Relaxed structures: Au5Ag

In Au5Ag, every Ag atom was replaced by Li or Zn. Each began in the structure of Au5Ag, and the atoms and the lattice relaxed within its symmetry.

Au5Ag (P-62m), relaxed in PBEsol (VASP):
{"group": "P-62m", "cell": {"a": 4.952, "c": 4.784}, "sites": [["Ag", "1a", 0, 0, 0], ["Au", "2c", "1/3", "2/3", 0], ["Au", "3g", 0, 0.6664, 0.5]]}

Au5Ag (P-62m), relaxed in LDA (GPAW):
{"group": "P-62m", "cell": {"a": 4.938, "c": 4.759}, "sites": [["Ag", "1a", 0, 0, 0], ["Au", "2c", "1/3", "2/3", 0], ["Au", "3g", 0, 0.6674, 0.5]]}

Au5Ag (P-62m), relaxed in r2SCAN (GPAW):
{"group": "P-62m", "cell": {"a": 5.031, "c": 4.861}, "sites": [["Ag", "1a", 0, 0, 0], ["Au", "2c", "1/3", "2/3", 0], ["Au", "3g", 0, 0.6669, 0.5]]}

Au5Ag (P-62m), relaxed in TM (VASP):
{"group": "P-62m", "cell": {"a": 4.969, "c": 4.786}, "sites": [["Ag", "1a", 0, 0, 0], ["Au", "2c", "1/3", "2/3", 0], ["Au", "3g", 0, 0.6665, 0.5]]}

Au5Ag (P-62m), relaxed in AM05 (SIESTA):
{"group": "P-62m", "cell": {"a": 4.988, "c": 4.787}, "sites": [["Ag", "1a", 0, 0, 0], ["Au", "2c", "1/3", "2/3", 0], ["Au", "3g", 0, 0.6665, 0.5]]}

Au5Li (P-62m), relaxed in r2SCAN (GPAW):
{"group": "P-62m", "cell": {"a": 4.998, "c": 4.783}, "sites": [["Au", "2c", "1/3", "2/3", 0], ["Au", "3g", 0, 0.6704, 0.5], ["Li", "1a", 0, 0, 0]]}

Au5Li (P-62m), relaxed in TM (VASP):
{"group": "P-62m", "cell": {"a": 4.932, "c": 4.705}, "sites": [["Au", "2c", "1/3", "2/3", 0], ["Au", "3g", 0, 0.6698, 0.5], ["Li", "1a", 0, 0, 0]]}

Au5Zn (P-62m), relaxed in LDA (GPAW):
{"group": "P-62m", "cell": {"a": 4.929, "c": 4.662}, "sites": [["Au", "2c", "1/3", "2/3", 0], ["Au", "3g", 0, 0.6728, 0.5], ["Zn", "1a", 0, 0, 0]]}

Au5Zn (P-62m), relaxed in r2SCAN (GPAW):
{"group": "P-62m", "cell": {"a": 5.007, "c": 4.763}, "sites": [["Au", "2c", "1/3", "2/3", 0], ["Au", "3g", 0, 0.6734, 0.5], ["Zn", "1a", 0, 0, 0]]}

Au5Zn (P-62m), relaxed in TM (VASP):
{"group": "P-62m", "cell": {"a": 4.943, "c": 4.702}, "sites": [["Au", "2c", "1/3", "2/3", 0], ["Au", "3g", 0, 0.6722, 0.5], ["Zn", "1a", 0, 0, 0]]}

Au5Zn (P-62m), relaxed in AM05 (SIESTA):
{"group": "P-62m", "cell": {"a": 4.96, "c": 4.697}, "sites": [["Au", "2c", "1/3", "2/3", 0], ["Au", "3g", 0, 0.673, 0.5], ["Zn", "1a", 0, 0, 0]]}
